Crystal record: MgAg2Cu (Fm-3m)

The starting structure is a calculated one from the Alexandria database (agm002699376).

Our DFT code relaxed the cell in r2SCAN, with our DFT code's soft PAW datasets, plane waves to 500 eV, Gaussian smearing of 0.1 eV. That geometry also served for the hybrid HSE06 (our DFT code). A copy was also relaxed with PBEsol (our DFT code) and the machine-learned potential MACE-MPA-0.

Computing times, on virtual CPUs of a shared Intel Xeon server
Method | k-points | One run
r2SCAN (our DFT code) | 11×11×11 | 54 s on 1 CPU
r2SCAN (VASP) | 11×11×11 | not given
PBEsol (our DFT code) | 11×11×11 | 36 s on 1 CPU
r2SCAN (our DFT code, second run) | 11×11×11 | 31 s on 1 CPU
HSE06 (our DFT code) | 10×10×10 | 98 s on 8 CPUs
HSE12s (our DFT code) | 10×10×10 | 45 s on 8 CPUs
MACE-MPA-0 | n/a | under 1 s on 1 CPU
One run is the wall time to compute the 4-atom cell from scratch, at fixed geometry with those k-points, plus any analysis of its bands, orbitals and charges, which differs between methods.

The Fermi velocity is from interpolated bands, which at times puts it 10 to 20% too low. HSE06 tends to make a metal's bands too wide and its moments too large, so a GGA is often nearer to measurement. The density of states is a broadened average over interpolated bands, and can be 20% or more from the value at the Fermi level itself.

The crystal is cubic (Fm-3m). Its primitive cell in fractional coordinates:
a, b, c = 4.48, 4.48, 4.48 Å; α, β, γ = 60°, 60°, 60°
Mg 0 0 0
Cu 0.5 0.5 0.5
Ag 0.25 0.25 0.25
Ag 0.75 0.75 0.75

At 0 K, PBEsol finds no imaginary vibration at the zone centre.

Formation energy (eV/atom): r2SCAN gives −0.040, PBEsol gives −0.079, MACE-MPA-0 gives −0.085
Volume per atom (Å³): r2SCAN gives 15.90, PBEsol gives 15.56, MACE-MPA-0 gives 16.53
Bulk modulus (GPa): PBEsol gives 101, MACE-MPA-0 gives 76
Density of states at E_F (states/eV per atom): r2SCAN gives 0.29, HSE06 gives 0.26, PBEsol gives 0.30
Shear modulus (GPa): PBEsol gives 21, MACE-MPA-0 gives 18
Highest phonon at Γ (cm⁻¹): PBEsol gives 259, MACE-MPA-0 gives 230
Mean Fermi velocity (10⁵ m/s): r2SCAN gives 12.7, HSE06 gives 14.3, PBEsol gives 12.2

It has no band gap in r2SCAN. It has none in HSE06 or HSE12s either.